Relaxed structures: Mg3ZnO4

Films of Mg3ZnO4 with (100) faces were cut to different thicknesses. Each has the bulk's composition, and bare surfaces. Indices refer to the conventional cell of the ordered crystal (Imm2). On the hexagonal axes of the simpler crystal in which Mg and Zn aren't told apart, (100) is of the type {11-20}. The in-plane lattice was held at the bulk's, and all atoms relaxed.

Mg3ZnO4 (Imm2), relaxed in r2SCAN+D3(BJ):
{"group": "Imm2", "cell": {"a": 3.465, "b": 8.438, "c": 5.985}, "sites": [["Mg", "2a", 0, 0, 0.6689], ["Mg", "4d", 0, 0.2494, 0.3331], ["O", "2a", 0, 0, 0.3336], ["O", "2b", 0, 0.5, 0.3326], ["O", "4d", 0, 0.2449, 0.6669], ["Zn", "2b", 0, 0.5, 0.6646]]}

The (100) surface of Mg3ZnO4 (Imm2), 3.5 Å film, relaxed in HSE06:
16
Lattice="8.4786 0 0 0 6.0145 0 0 0 14.7422" pbc="T T F"
O 0 0.998 6.412
O 4.239 1.013 6.426
Mg 2.115 0.92 6.55
Mg 6.363 0.92 6.55
O 2.179 5.002 6.574
O 6.3 5.002 6.574
Zn 0 5.12 6.737
Mg 4.239 5.084 6.679
Zn 4.239 2.113 8.005
Mg 0 2.076 8.064
O 2.061 1.994 8.168
O 6.418 1.994 8.168
Mg 2.124 3.927 8.192
Mg 6.355 3.927 8.192
O 0 4.02 8.317
O 4.239 4.005 8.331

The (100) surface of Mg3ZnO4 (Imm2), 3.5 Å film, relaxed in PBEsol:
16
Lattice="8.4892 0 0 0 6.0162 0 0 0 14.7422" pbc="T T F"
O 0 0.991 6.389
O 4.245 1.016 6.397
Mg 2.116 0.922 6.528
Mg 6.373 0.922 6.528
O 2.185 4.999 6.583
O 6.304 4.999 6.583
Mg 4.245 5.079 6.686
Zn 0 5.137 6.787
Zn 4.245 2.129 7.955
Mg 0 2.071 8.057
O 2.06 1.991 8.159
O 6.429 1.991 8.159
Mg 2.129 3.93 8.214
Mg 6.36 3.93 8.214
O 0 4.024 8.345
O 4.245 3.999 8.353

The (100) surface of Mg3ZnO4 (Imm2), 3.5 Å film, relaxed in r2SCAN:
16
Lattice="8.4742 0 0 0 6.0087 0 0 0 14.7422" pbc="T T F"
O 0 0.996 6.402
O 4.237 1.012 6.409
Mg 2.113 0.923 6.533
Mg 6.362 0.923 6.533
O 2.175 4.994 6.581
O 6.299 4.994 6.581
Mg 4.237 5.073 6.678
Zn 0 5.119 6.759
Zn 4.237 2.114 7.983
Mg 0 2.069 8.064
O 2.062 1.99 8.161
O 6.413 1.99 8.161
Mg 2.125 3.927 8.209
Mg 6.35 3.927 8.209
O 0 4.017 8.333
O 4.237 4.001 8.34

The (100) surface of Mg3ZnO4 (Imm2), 3.5 Å film, relaxed in r2SCAN+D3(BJ):
16
Lattice="8.4389 0 0 0 5.9848 0 0 0 14.7422" pbc="T T F"
O 0 1.003 6.407
O 4.219 1.012 6.402
Mg 2.103 0.925 6.531
Mg 6.336 0.925 6.531
O 2.158 4.968 6.568
O 6.281 4.968 6.568
Mg 4.219 5.048 6.662
Zn 0 5.09 6.744
Zn 4.219 2.098 7.999
Mg 0 2.055 8.08
O 2.062 1.976 8.174
O 6.377 1.976 8.174
Mg 2.116 3.917 8.211
Mg 6.323 3.917 8.211
O 0 4.005 8.34
O 4.219 3.995 8.335

The (100) surface of Mg3ZnO4 (Imm2), 5.2 Å film, relaxed in HSE06:
24
Lattice="8.4786 0 0 0 6.0145 0 0 0 16.4843" pbc="T T F"
O 0 1.03 6.477
O 4.239 1.019 6.487
O 2.148 5.006 6.524
O 6.33 5.006 6.524
Mg 2.121 0.943 6.571
Mg 6.358 0.943 6.571
Zn 0 5.114 6.62
Mg 4.239 5.066 6.582
Mg 0 1.995 8.242
O 2.063 1.994 8.242
Zn 4.239 1.979 8.242
O 6.415 1.994 8.242
O 0 3.989 8.242
Mg 2.122 3.989 8.242
O 4.239 3.992 8.242
Mg 6.357 3.989 8.242
Mg 2.121 0.943 9.913
Mg 6.358 0.943 9.913
Zn 0 5.114 9.865
Mg 4.239 5.066 9.902
O 0 1.03 10.008
O 4.239 1.019 9.997
O 2.148 5.006 9.961
O 6.33 5.006 9.961

The (100) surface of Mg3ZnO4 (Imm2), 5.2 Å film, relaxed in PBEsol:
24
Lattice="8.4892 0 0 0 6.0162 0 0 0 16.4843" pbc="T T F"
O 0 1.036 6.463
O 4.245 1.024 6.48
O 2.149 5.004 6.517
O 6.34 5.004 6.517
Mg 2.125 0.948 6.56
Mg 6.364 0.948 6.56
Zn 0 5.133 6.642
Mg 4.245 5.059 6.575
Mg 0 1.987 8.242
O 2.063 1.992 8.242
Zn 4.245 1.964 8.242
O 6.426 1.992 8.242
O 0 3.988 8.242
Mg 2.125 3.99 8.242
O 4.245 3.979 8.242
Mg 6.364 3.99 8.242
Zn 0 5.133 9.842
Mg 2.125 0.948 9.924
Mg 6.364 0.948 9.924
Mg 4.245 5.059 9.909
O 0 1.036 10.021
O 4.245 1.024 10.004
O 2.149 5.004 9.967
O 6.34 5.004 9.967

The (100) surface of Mg3ZnO4 (Imm2), 5.2 Å film, relaxed in r2SCAN:
24
Lattice="8.4742 0 0 0 6.0087 0 0 0 16.4843" pbc="T T F"
O 0 1.033 6.473
O 4.237 1.019 6.483
O 2.144 5 6.524
O 6.33 5 6.524
Mg 2.119 0.949 6.561
Mg 6.355 0.949 6.561
Zn 0 5.114 6.629
Mg 4.237 5.055 6.575
Mg 0 1.99 8.242
O 2.063 1.988 8.242
Zn 4.237 1.97 8.242
O 6.411 1.988 8.242
O 0 3.983 8.242
Mg 2.121 3.983 8.242
O 4.237 3.985 8.242
Mg 6.353 3.983 8.242
Mg 2.119 0.949 9.923
Mg 6.355 0.949 9.923
Zn 0 5.114 9.856
Mg 4.237 5.055 9.909
O 0 1.033 10.012
O 4.237 1.019 10.001
O 2.144 5 9.961
O 6.33 5 9.961

The (100) surface of Mg3ZnO4 (Imm2), 5.2 Å film, relaxed in r2SCAN+D3(BJ):
24
Lattice="8.4389 0 0 0 5.9848 0 0 0 16.4843" pbc="T T F"
O 0 1.036 6.467
O 4.219 1.019 6.475
O 2.132 4.975 6.516
O 6.307 4.975 6.516
Mg 2.11 0.95 6.555
Mg 6.329 0.95 6.555
Mg 4.219 5.03 6.569
Zn 0 5.088 6.619
Mg 0 1.979 8.242
O 2.058 1.976 8.242
Zn 4.219 1.959 8.242
O 6.381 1.976 8.242
O 0 3.969 8.242
Mg 2.111 3.969 8.242
O 4.219 3.975 8.242
Mg 6.328 3.969 8.242
Mg 2.11 0.95 9.93
Mg 6.329 0.95 9.93
Mg 4.219 5.03 9.915
Zn 0 5.088 9.865
O 0 1.036 10.017
O 4.219 1.019 10.009
O 2.132 4.975 9.968
O 6.307 4.975 9.968

The (100) surface of Mg3ZnO4 (Imm2), 7.0 Å film, relaxed in HSE06:
32
Lattice="8.4786 0 0 0 6.0145 0 0 0 18.2265" pbc="T T F"
O 0 1.029 6.453
O 4.239 1.023 6.458
O 2.152 5.012 6.548
O 6.326 5.012 6.548
Mg 2.119 0.946 6.558
Mg 6.359 0.946 6.558
Mg 4.239 5.075 6.61
Zn 0 5.122 6.668
Mg 0 1.991 8.205
O 2.069 1.991 8.231
Zn 4.239 2 8.183
O 6.41 1.991 8.231
Mg 2.12 3.992 8.247
Mg 6.359 3.992 8.247
O 0 3.995 8.28
O 4.239 3.998 8.268
O 4.239 0.988 9.946
O 0 0.991 9.958
Mg 2.119 0.985 9.979
Mg 6.359 0.985 9.979
Zn 0 5.007 10.044
O 2.17 4.998 9.996
Mg 4.239 4.998 10.021
O 6.308 4.998 9.996
Mg 0 2.067 11.616
Zn 4.239 2.115 11.559
O 2.087 2.005 11.678
O 6.392 2.005 11.678
Mg 2.12 3.953 11.669
Mg 6.358 3.953 11.669
O 0 4.03 11.768
O 4.239 4.036 11.773

The (100) surface of Mg3ZnO4 (Imm2), 7.0 Å film, relaxed in PBEsol:
32
Lattice="8.4892 0 0 0 6.0162 0 0 0 18.2265" pbc="T T F"
O 0 1.034 6.434
O 4.245 1.029 6.444
Mg 2.123 0.952 6.539
Mg 6.366 0.952 6.539
O 2.154 5.012 6.547
O 6.335 5.012 6.547
Mg 4.245 5.069 6.607
Zn 0 5.143 6.702
Mg 0 1.984 8.2
O 2.069 1.989 8.224
Zn 4.245 1.994 8.172
O 6.42 1.989 8.224
O 0 3.997 8.291
Mg 2.122 3.992 8.252
O 4.245 3.988 8.271
Mg 6.367 3.992 8.252
O 4.245 0.989 9.936
O 0 0.98 9.956
Mg 2.123 0.984 9.974
Mg 6.366 0.984 9.974
O 2.176 4.997 10.003
Mg 4.245 4.993 10.026
O 6.313 4.997 10.003
Zn 0 5.002 10.055
Zn 4.245 2.135 11.525
Mg 0 2.061 11.62
O 2.091 2.004 11.679
O 6.399 2.004 11.679
Mg 2.122 3.96 11.687
Mg 6.367 3.96 11.687
O 0 4.037 11.782
O 4.245 4.042 11.792

The (100) surface of Mg3ZnO4 (Imm2), 7.0 Å film, relaxed in r2SCAN:
32
Lattice="8.4742 0 0 0 6.0087 0 0 0 18.2265" pbc="T T F"
O 0 1.032 6.446
Mg 2.118 0.952 6.544
O 4.237 1.025 6.45
Mg 6.356 0.952 6.544
O 2.149 5.008 6.553
O 6.326 5.008 6.553
Mg 4.237 5.064 6.608
Zn 0 5.124 6.685
Mg 0 1.986 8.203
O 2.068 1.986 8.227
Zn 4.237 1.994 8.178
O 6.406 1.986 8.227
O 0 3.989 8.288
Mg 2.119 3.986 8.252
O 4.237 3.991 8.272
Mg 6.356 3.986 8.252
O 4.237 0.985 9.939
O 0 0.987 9.955
Mg 2.119 0.982 9.974
Mg 6.356 0.982 9.974
Zn 0 4.998 10.048
O 2.169 4.99 10
Mg 4.237 4.99 10.024
O 6.305 4.99 10
Zn 4.237 2.119 11.541
Mg 0 2.06 11.619
O 2.088 2.004 11.673
O 6.386 2.004 11.673
Mg 2.119 3.957 11.683
Mg 6.355 3.957 11.683
O 0 4.029 11.776
O 4.237 4.037 11.781

The (100) surface of Mg3ZnO4 (Imm2), 7.0 Å film, relaxed in r2SCAN+D3(BJ):
32
Lattice="8.4389 0 0 0 5.9848 0 0 0 18.2265" pbc="T T F"
O 0 1.035 6.442
O 4.219 1.024 6.443
Mg 2.108 0.953 6.539
Mg 6.331 0.953 6.539
O 2.136 4.983 6.546
O 6.303 4.983 6.546
Mg 4.219 5.04 6.601
Zn 0 5.098 6.676
Mg 0 1.976 8.204
O 2.062 1.975 8.228
Zn 4.219 1.983 8.179
O 6.377 1.975 8.228
O 0 3.975 8.288
Mg 2.109 3.972 8.251
O 4.219 3.98 8.269
Mg 6.33 3.972 8.251
O 4.219 0.983 9.938
O 0 0.988 9.957
Mg 2.111 0.98 9.975
Mg 6.328 0.98 9.975
Zn 0 4.976 10.048
O 2.158 4.968 9.999
Mg 4.219 4.968 10.022
O 6.281 4.968 9.999
Mg 0 2.048 11.625
Zn 4.219 2.105 11.551
O 2.084 1.991 11.681
O 6.355 1.991 11.681
Mg 2.111 3.946 11.687
Mg 6.328 3.946 11.687
O 0 4.017 11.783
O 4.219 4.028 11.784

The (100) surface of Mg3ZnO4 (Imm2), 8.7 Å film, relaxed in HSE06:
40
Lattice="8.4786 0 0 0 6.0145 0 0 0 19.9686" pbc="T T F"
O 0 1.035 6.47
O 4.239 1.026 6.481
O 2.15 5.016 6.533
O 6.328 5.016 6.533
Mg 2.121 0.951 6.573
Mg 6.358 0.951 6.573
Zn 0 5.124 6.644
Mg 4.239 5.076 6.593
Mg 0 1.991 8.226
O 2.069 1.995 8.247
Zn 4.239 1.995 8.217
O 6.41 1.995 8.247
Mg 2.121 3.995 8.235
O 4.239 3.997 8.245
Mg 6.358 3.995 8.235
O 0 3.995 8.256
O 0 1.001 9.984
Mg 2.125 0.992 9.984
O 4.239 0.995 9.984
Mg 6.354 0.992 9.984
Zn 0 5.022 9.984
O 2.164 4.997 9.984
Mg 4.239 4.989 9.984
O 6.315 4.997 9.984
Mg 0 1.991 11.742
O 2.069 1.995 11.722
O 6.41 1.995 11.722
O 0 3.995 11.712
Mg 2.121 3.995 11.734
O 4.239 3.997 11.723
Mg 6.358 3.995 11.734
Zn 4.239 1.995 11.752
Zn 0 5.124 13.325
Mg 2.121 0.951 13.396
Mg 6.358 0.951 13.396
O 2.15 5.016 13.436
O 6.328 5.016 13.436
Mg 4.239 5.076 13.376
O 0 1.035 13.499
O 4.239 1.026 13.488

The (100) surface of Mg3ZnO4 (Imm2), 8.7 Å film, relaxed in PBEsol:
40
Lattice="8.4892 0 0 0 6.0162 0 0 0 19.9686" pbc="T T F"
O 0 1.043 6.452
O 4.245 1.034 6.471
O 2.151 5.017 6.525
O 6.338 5.017 6.525
Mg 2.125 0.958 6.557
Mg 6.364 0.958 6.557
Mg 4.245 5.072 6.583
Zn 0 5.145 6.671
Mg 0 1.986 8.223
O 2.069 1.993 8.244
Zn 4.245 1.987 8.214
O 6.42 1.993 8.244
Mg 2.123 3.995 8.232
O 4.245 3.987 8.241
Mg 6.366 3.995 8.232
O 0 3.996 8.261
O 0 0.995 9.984
Mg 2.131 0.99 9.984
O 4.245 0.998 9.984
Mg 6.358 0.99 9.984
Zn 0 5.026 9.984
O 2.169 4.995 9.984
Mg 4.245 4.983 9.984
O 6.32 4.995 9.984
Mg 0 1.986 11.745
O 2.069 1.993 11.725
O 6.42 1.993 11.725
O 0 3.996 11.708
Mg 2.123 3.995 11.737
O 4.245 3.987 11.728
Mg 6.366 3.995 11.737
Zn 4.245 1.987 11.755
Zn 0 5.145 13.298
Mg 2.125 0.958 13.412
Mg 6.364 0.958 13.412
O 2.151 5.017 13.443
O 6.338 5.017 13.443
Mg 4.245 5.072 13.385
O 0 1.043 13.516
O 4.245 1.034 13.498

The (100) surface of Mg3ZnO4 (Imm2), 8.7 Å film, relaxed in r2SCAN:
40
Lattice="8.4742 0 0 0 6.0087 0 0 0 19.9686" pbc="T T F"
O 0 1.04 6.465
O 4.237 1.029 6.476
O 2.146 5.012 6.534
O 6.328 5.012 6.534
Mg 2.12 0.958 6.562
Mg 6.355 0.958 6.562
Mg 4.237 5.066 6.587
Zn 0 5.126 6.658
Mg 0 1.987 8.227
O 2.068 1.99 8.247
Zn 4.237 1.988 8.218
O 6.406 1.99 8.247
Mg 2.12 3.989 8.236
O 4.237 3.99 8.245
Mg 6.355 3.989 8.236
O 0 3.989 8.261
O 0 0.999 9.984
Mg 2.125 0.989 9.984
O 4.237 0.993 9.984
Mg 6.349 0.989 9.984
Zn 0 5.017 9.984
O 2.163 4.989 9.984
Mg 4.237 4.98 9.984
O 6.311 4.989 9.984
Mg 0 1.987 11.742
O 2.068 1.99 11.722
O 6.406 1.99 11.722
O 0 3.989 11.708
Mg 2.12 3.989 11.733
O 4.237 3.99 11.724
Mg 6.355 3.989 11.733
Zn 4.237 1.988 11.751
Zn 0 5.126 13.311
Mg 2.12 0.958 13.407
Mg 6.355 0.958 13.407
O 2.146 5.012 13.434
O 6.328 5.012 13.434
Mg 4.237 5.066 13.382
O 0 1.04 13.504
O 4.237 1.029 13.492

The (100) surface of Mg3ZnO4 (Imm2), 8.7 Å film, relaxed in r2SCAN+D3(BJ):
40
Lattice="8.4389 0 0 0 5.9848 0 0 0 19.9686" pbc="T T F"
O 0 1.043 6.463
O 4.219 1.028 6.471
O 2.134 4.987 6.53
O 6.305 4.987 6.53
Mg 2.11 0.959 6.559
Mg 6.329 0.959 6.559
Mg 4.219 5.042 6.584
Zn 0 5.1 6.652
Mg 0 1.977 8.229
O 2.062 1.979 8.249
Zn 4.219 1.978 8.22
O 6.377 1.979 8.249
Mg 2.11 3.975 8.238
O 4.219 3.979 8.245
Mg 6.329 3.975 8.238
O 0 3.974 8.263
O 0 0.998 9.984
Mg 2.117 0.986 9.984
O 4.219 0.99 9.984
Mg 6.322 0.986 9.984
Zn 0 4.996 9.984
O 2.153 4.968 9.984
Mg 4.219 4.959 9.984
O 6.286 4.968 9.984
Mg 0 1.977 11.739
O 2.062 1.979 11.72
Zn 4.219 1.978 11.749
O 6.377 1.979 11.72
O 0 3.974 11.706
Mg 2.11 3.975 11.731
O 4.219 3.979 11.723
Mg 6.329 3.975 11.731
Zn 0 5.1 13.317
Mg 2.11 0.959 13.41
Mg 6.329 0.959 13.41
O 2.134 4.987 13.438
Mg 4.219 5.042 13.385
O 6.305 4.987 13.438
O 0 1.043 13.506
O 4.219 1.028 13.497
